Orthorhombic Ir3Ni4 from first principles

This crystal was derived from Ir3Co4 (Imm2; itself made from Co by substitution) by replacing Co by Ni.

The DFT code relaxed the cell in r2SCAN, with the DFT code's soft PAW datasets, plane waves to 500 eV, Gaussian smearing of 0.1 eV. That geometry also served for the hybrid HSE06. A copy was also relaxed with PBEsol.

Computing times, on virtual CPUs of a shared AMD EPYC server
Method | k-points | One run
r2SCAN | 14×14×14 | 4.4 min on 8 CPUs
PBEsol | 14×14×14 | 3.4 min on 4 CPUs
HSE06 | 11×11×11 | 4.4 min on 16 CPUs
PBEsol+DMFT (w2dynamics) | 14×14×14 | not given
One run is the wall time to compute the 7-atom cell from scratch, at fixed geometry with those k-points, plus any analysis of its bands, orbitals and charges, which differs between methods. DMFT's k-points and times are for primitive cells, which can have fewer atoms, and one run covers its bands and all the iterations of its loop.

r2SCAN tends to overstate a metal's moments. HSE06 tends to make a metal's bands too wide and its moments too large, so a GGA is often nearer to measurement. The density of states is a broadened average over interpolated bands, and can be 20% or more from the value at the Fermi level itself. The spins were started parallel, and another order may lie lower.

The crystal is orthorhombic (Imm2). Its primitive cell in JSON:
{"lattice_angstrom": [[-2.6415, 0.0, 0.0], [0.0, 3.6323, 0.0], [1.3207, -1.8162, -8.9921]], "species": ["Ni", "Ni", "Ni", "Ni", "Ir", "Ir", "Ir"], "fractional": [[0.0057, 0.0057, 0.0113], [0.5714, 0.5714, 0.1428], [0.1405, 0.1405, 0.2811], [0.2818, 0.2818, 0.5637], [0.7105, 0.7105, 0.4211], [0.8576, 0.8576, 0.7152], [0.4324, 0.4324, 0.8648]]}

Property | Method and value
Formation energy (eV/atom) | r2SCAN gives 0.043, PBEsol gives 0.034
Spin moment per atom (μB) | r2SCAN gives 0.49, HSE06 gives 0.66, PBEsol gives 0.03
Volume per atom (Å³) | r2SCAN gives 12.33, PBEsol gives 12.09
Density of states at E_F (states/eV per atom) | r2SCAN gives 1.16, HSE06 gives 0.46, PBEsol gives 1.52

It has no band gap in r2SCAN, and the states at the Fermi level are mainly Ni d and Ir d. It has none in HSE06 either. Dynamical mean-field theory (PBEsol+DMFT in w2dynamics; U = 8.5 eV and J = 0.93 eV on Ni d) describes the paramagnet at 600 K. Such results depend on U and J. The paramagnet is a Fermi liquid. It has a mass enhancement of 1.5 and no large unscreened d moment.

At 0 K, the machine-learned potential SevenNet-0 finds no imaginary vibration in a supercell of 56 atoms. In r2SCAN it is unstable against its elements.